Relaxed structures: B6PAs3Sb2

In B6PAs3Sb2, one As atom in 12 (site 1 of 3) was replaced by Si, Se or Bi. All runs used one cell of 48 atoms, in which the atoms and the lattice relaxed.

B6PAs3Sb2 (P3m1), relaxed in HSE06:
{"group": "P3m1", "cell": {"a": 3.46, "c": 16.962}, "sites": [["As", "1a", 0, 0, 0.8341], ["As", "1b", "1/3", "2/3", 0.9957], ["As", "1c", "2/3", "1/3", 0.1573], ["B", "1a", 0, 0, 0.4594], ["B", "1a", 0, 0, 0.956], ["B", "1b", "1/3", "2/3", 0.1176], ["B", "1b", "1/3", "2/3", 0.6433], ["B", "1c", "2/3", "1/3", 0.2779], ["B", "1c", "2/3", "1/3", 0.794], ["P", "1c", "2/3", "1/3", 0.6787], ["Sb", "1a", 0, 0, 0.3274], ["Sb", "1b", "1/3", "2/3", 0.5087]]}

Si substituting for As (site 1 of 3) in B6PAs3Sb2 (P3m1), 1 in 12, relaxed in r2SCAN:
{"group": "P3m1", "cell": {"a": 6.928, "c": 17.031}, "sites": [["As", "1b", "1/3", "2/3", 0.1652], ["As", "1c", "2/3", "1/3", 0.8438], ["As", "3d", 0.1658, 0.3317, 0.8438], ["As", "3d", 0.3337, 0.1668, 0.1646], ["As", "3d", 0.501, 0.0019, 0.0052], ["B", "1a", 0, 0, 0.3557], ["B", "1a", 0, 0, 0.8854], ["B", "1b", "1/3", "2/3", 0.0435], ["B", "1b", "1/3", "2/3", 0.5409], ["B", "1c", "2/3", "1/3", 0.2059], ["B", "1c", "2/3", "1/3", 0.7238], ["B", "3d", 0.0007, 0.5003, 0.8838], ["B", "3d", 0.1664, 0.3328, 0.2054], ["B", "3d", 0.167, 0.334, 0.7239], ["B", "3d", 0.3268, 0.1634, 0.0431], ["B", "3d", 0.3334, 0.1667, 0.5411], ["B", "3d", 0.5001, 0.0001, 0.3558], ["P", "1c", "2/3", "1/3", 0.3203], ["P", "3d", 0.1667, 0.3334, 0.3201], ["Sb", "1a", 0, 0, 0.4904], ["Sb", "1b", "1/3", "2/3", 0.672], ["Sb", "3d", 0.3331, 0.1666, 0.6724], ["Sb", "3d", 0.5, 0, 0.4904], ["Si", "1a", 0, 0, 0.0044]]}

Si substituting for As (site 1 of 3) in B6PAs3Sb2 (P3m1), 1 in 12, relaxed in PBEsol:
{"group": "P3m1", "cell": {"a": 6.897, "c": 16.961}, "sites": [["As", "1b", "1/3", "2/3", 0.1654], ["As", "1c", "2/3", "1/3", 0.8442], ["As", "3d", 0.1658, 0.3316, 0.8442], ["As", "3d", 0.3337, 0.1668, 0.1648], ["As", "3d", 0.501, 0.002, 0.0055], ["B", "1a", 0, 0, 0.3554], ["B", "1a", 0, 0, 0.8853], ["B", "1b", "1/3", "2/3", 0.0435], ["B", "1b", "1/3", "2/3", 0.5408], ["B", "1c", "2/3", "1/3", 0.2058], ["B", "1c", "2/3", "1/3", 0.724], ["B", "3d", 0.0007, 0.5003, 0.8838], ["B", "3d", 0.1664, 0.3328, 0.2053], ["B", "3d", 0.167, 0.3341, 0.724], ["B", "3d", 0.3275, 0.1637, 0.0431], ["B", "3d", 0.3334, 0.1667, 0.541], ["B", "3d", 0.5001, 0.0001, 0.3555], ["P", "1c", "2/3", "1/3", 0.3204], ["P", "3d", 0.1667, 0.3333, 0.3202], ["Sb", "1a", 0, 0, 0.4899], ["Sb", "1b", "1/3", "2/3", 0.6718], ["Sb", "3d", 0.3331, 0.1666, 0.6723], ["Sb", "3d", 0.5, 0, 0.4899], ["Si", "1a", 0, 0, 0.0048]]}

Si substituting for As (site 1 of 3) in B6PAs3Sb2 (P3m1), 1 in 12, relaxed in HSE06:
{"group": "P3m1", "cell": {"a": 6.901, "c": 16.99}, "sites": [["As", "1b", "1/3", "2/3", 0.1653], ["As", "1c", "2/3", "1/3", 0.8438], ["As", "3d", 0.1658, 0.3317, 0.8438], ["As", "3d", 0.3337, 0.1669, 0.1647], ["As", "3d", 0.501, 0.002, 0.0052], ["B", "1a", 0, 0, 0.3559], ["B", "1a", 0, 0, 0.885], ["B", "1b", "1/3", "2/3", 0.0435], ["B", "1b", "1/3", "2/3", 0.5409], ["B", "1c", "2/3", "1/3", 0.206], ["B", "1c", "2/3", "1/3", 0.7237], ["B", "3d", 0.0007, 0.5003, 0.8836], ["B", "3d", 0.1664, 0.3328, 0.2054], ["B", "3d", 0.167, 0.3341, 0.7237], ["B", "3d", 0.3276, 0.1638, 0.0432], ["B", "3d", 0.3334, 0.1667, 0.5411], ["B", "3d", 0.5, 0.0001, 0.356], ["P", "1c", "2/3", "1/3", 0.3205], ["P", "3d", 0.1667, 0.3333, 0.3204], ["Sb", "1a", 0, 0, 0.4903], ["Sb", "1b", "1/3", "2/3", 0.6718], ["Sb", "3d", 0.3332, 0.1666, 0.6722], ["Sb", "3d", 0.5, 0, 0.4903], ["Si", "1a", 0, 0, 0.0044]]}

Se substituting for As (site 1 of 3) in B6PAs3Sb2 (P3m1), 1 in 12, relaxed in r2SCAN:
{"group": "P3m1", "cell": {"a": 6.963, "c": 16.953}, "sites": [["As", "1b", "1/3", "2/3", 0.166], ["As", "1c", "2/3", "1/3", 0.8428], ["As", "3d", 0.001, 0.5005, 0.0042], ["As", "3d", 0.1672, 0.3343, 0.8434], ["As", "3d", 0.3338, 0.1669, 0.1665], ["B", "1a", 0, 0, 0.3557], ["B", "1a", 0, 0, 0.8813], ["B", "1b", "1/3", "2/3", 0.0443], ["B", "1b", "1/3", "2/3", 0.5406], ["B", "1c", "2/3", "1/3", 0.2056], ["B", "1c", "2/3", "1/3", 0.7221], ["B", "3d", 0.1663, 0.3325, 0.7225], ["B", "3d", 0.1668, 0.3336, 0.2055], ["B", "3d", 0.3333, 0.1666, 0.5402], ["B", "3d", 0.3478, 0.1739, 0.045], ["B", "3d", 0.5001, 0.0002, 0.3558], ["B", "3d", 0.5003, 0.0006, 0.8825], ["P", "1c", "2/3", "1/3", 0.3209], ["P", "3d", 0.1663, 0.3326, 0.3209], ["Sb", "1a", 0, 0, 0.4909], ["Sb", "1b", "1/3", "2/3", 0.6733], ["Sb", "3d", 0.0002, 0.5001, 0.491], ["Sb", "3d", 0.3335, 0.1667, 0.6727], ["Se", "1a", 0, 0, 0.0056]]}

Se substituting for As (site 1 of 3) in B6PAs3Sb2 (P3m1), 1 in 12, relaxed in PBEsol:
{"group": "P3m1", "cell": {"a": 6.932, "c": 16.878}, "sites": [["As", "1b", "1/3", "2/3", 0.1662], ["As", "1c", "2/3", "1/3", 0.8431], ["As", "3d", 0.0014, 0.5007, 0.0044], ["As", "3d", 0.1672, 0.3344, 0.8437], ["As", "3d", 0.3334, 0.1667, 0.1668], ["B", "1a", 0, 0, 0.3553], ["B", "1a", 0, 0, 0.8818], ["B", "1b", "1/3", "2/3", 0.0443], ["B", "1b", "1/3", "2/3", 0.5406], ["B", "1c", "2/3", "1/3", 0.2053], ["B", "1c", "2/3", "1/3", 0.7224], ["B", "3d", 0.1662, 0.3324, 0.7227], ["B", "3d", 0.1668, 0.3336, 0.2054], ["B", "3d", 0.3333, 0.1666, 0.5402], ["B", "3d", 0.3458, 0.1729, 0.045], ["B", "3d", 0.5001, 0.0002, 0.3553], ["B", "3d", 0.5002, 0.0005, 0.8826], ["P", "1c", "2/3", "1/3", 0.3209], ["P", "3d", 0.1663, 0.3326, 0.321], ["Sb", "1a", 0, 0, 0.4904], ["Sb", "1b", "1/3", "2/3", 0.6732], ["Sb", "3d", 0.0002, 0.5001, 0.4905], ["Sb", "3d", 0.3335, 0.1667, 0.6725], ["Se", "1a", 0, 0, 0.006]]}

Bi substituting for As (site 1 of 3) in B6PAs3Sb2 (P3m1), 1 in 12, relaxed in r2SCAN:
{"group": "P3m1", "cell": {"a": 6.988, "c": 17.098}, "sites": [["As", "1b", "1/3", "2/3", 0.1666], ["As", "1c", "2/3", "1/3", 0.8422], ["As", "3d", 0.1679, 0.3357, 0.8397], ["As", "3d", 0.3381, 0.1691, 0.1682], ["As", "3d", 0.5014, 0.0027, 0.0052], ["B", "1a", 0, 0, 0.357], ["B", "1a", 0, 0, 0.8712], ["B", "1b", "1/3", "2/3", 0.0451], ["B", "1b", "1/3", "2/3", 0.539], ["B", "1c", "2/3", "1/3", 0.2106], ["B", "1c", "2/3", "1/3", 0.7216], ["B", "3d", 0.1668, 0.3337, 0.2068], ["B", "3d", 0.1682, 0.3364, 0.7198], ["B", "3d", 0.3335, 0.1668, 0.5402], ["B", "3d", 0.3558, 0.1779, 0.0478], ["B", "3d", 0.5, 0, 0.3575], ["B", "3d", 0.5006, 0.0011, 0.8822], ["Bi", "1a", 0, 0, 0.0047], ["P", "1c", "2/3", "1/3", 0.3235], ["P", "3d", 0.1667, 0.3334, 0.3216], ["Sb", "1a", 0, 0, 0.4915], ["Sb", "1b", "1/3", "2/3", 0.6696], ["Sb", "3d", 0.3336, 0.1668, 0.6722], ["Sb", "3d", 0.5, 0.0001, 0.4913]]}

Bi substituting for As (site 1 of 3) in B6PAs3Sb2 (P3m1), 1 in 12, relaxed in PBEsol:
{"group": "P3m1", "cell": {"a": 6.956, "c": 17.029}, "sites": [["As", "1b", "1/3", "2/3", 0.1667], ["As", "1c", "2/3", "1/3", 0.8425], ["As", "3d", 0.168, 0.3361, 0.8399], ["As", "3d", 0.338, 0.169, 0.1685], ["As", "3d", 0.5012, 0.0023, 0.0053], ["B", "1a", 0, 0, 0.3566], ["B", "1a", 0, 0, 0.8711], ["B", "1b", "1/3", "2/3", 0.045], ["B", "1b", "1/3", "2/3", 0.5388], ["B", "1c", "2/3", "1/3", 0.2106], ["B", "1c", "2/3", "1/3", 0.7219], ["B", "3d", 0, 0.5, 0.3571], ["B", "3d", 0.1668, 0.3336, 0.2068], ["B", "3d", 0.1683, 0.3365, 0.7199], ["B", "3d", 0.3335, 0.1668, 0.5403], ["B", "3d", 0.356, 0.178, 0.048], ["B", "3d", 0.5005, 0.0009, 0.8823], ["Bi", "1a", 0, 0, 0.0048], ["P", "1c", "2/3", "1/3", 0.3237], ["P", "3d", 0.1667, 0.3334, 0.3217], ["Sb", "1a", 0, 0, 0.4911], ["Sb", "1b", "1/3", "2/3", 0.6692], ["Sb", "3d", 0.3336, 0.1668, 0.672], ["Sb", "3d", 0.5001, 0.0002, 0.4909]]}

Bi substituting for As (site 1 of 3) in B6PAs3Sb2 (P3m1), 1 in 12, relaxed in HSE06:
{"group": "P3m1", "cell": {"a": 6.96, "c": 17.052}, "sites": [["As", "1b", "1/3", "2/3", 0.1667], ["As", "1c", "2/3", "1/3", 0.8421], ["As", "3d", 0.1679, 0.3358, 0.8397], ["As", "3d", 0.338, 0.169, 0.1683], ["As", "3d", 0.5013, 0.0025, 0.0051], ["B", "1a", 0, 0, 0.3572], ["B", "1a", 0, 0, 0.8713], ["B", "1b", "1/3", "2/3", 0.0449], ["B", "1b", "1/3", "2/3", 0.539], ["B", "1c", "2/3", "1/3", 0.2105], ["B", "1c", "2/3", "1/3", 0.7215], ["B", "3d", 0.1668, 0.3337, 0.2068], ["B", "3d", 0.1682, 0.3363, 0.7196], ["B", "3d", 0.3335, 0.1668, 0.5403], ["B", "3d", 0.3552, 0.1776, 0.0478], ["B", "3d", 0.5, 0, 0.3576], ["B", "3d", 0.5005, 0.001, 0.8821], ["Bi", "1a", 0, 0, 0.0046], ["P", "1c", "2/3", "1/3", 0.3237], ["P", "3d", 0.1667, 0.3334, 0.3218], ["Sb", "1a", 0, 0, 0.4915], ["Sb", "1b", "1/3", "2/3", 0.6695], ["Sb", "3d", 0.3336, 0.1668, 0.672], ["Sb", "3d", 0.5, 0.0001, 0.4913]]}
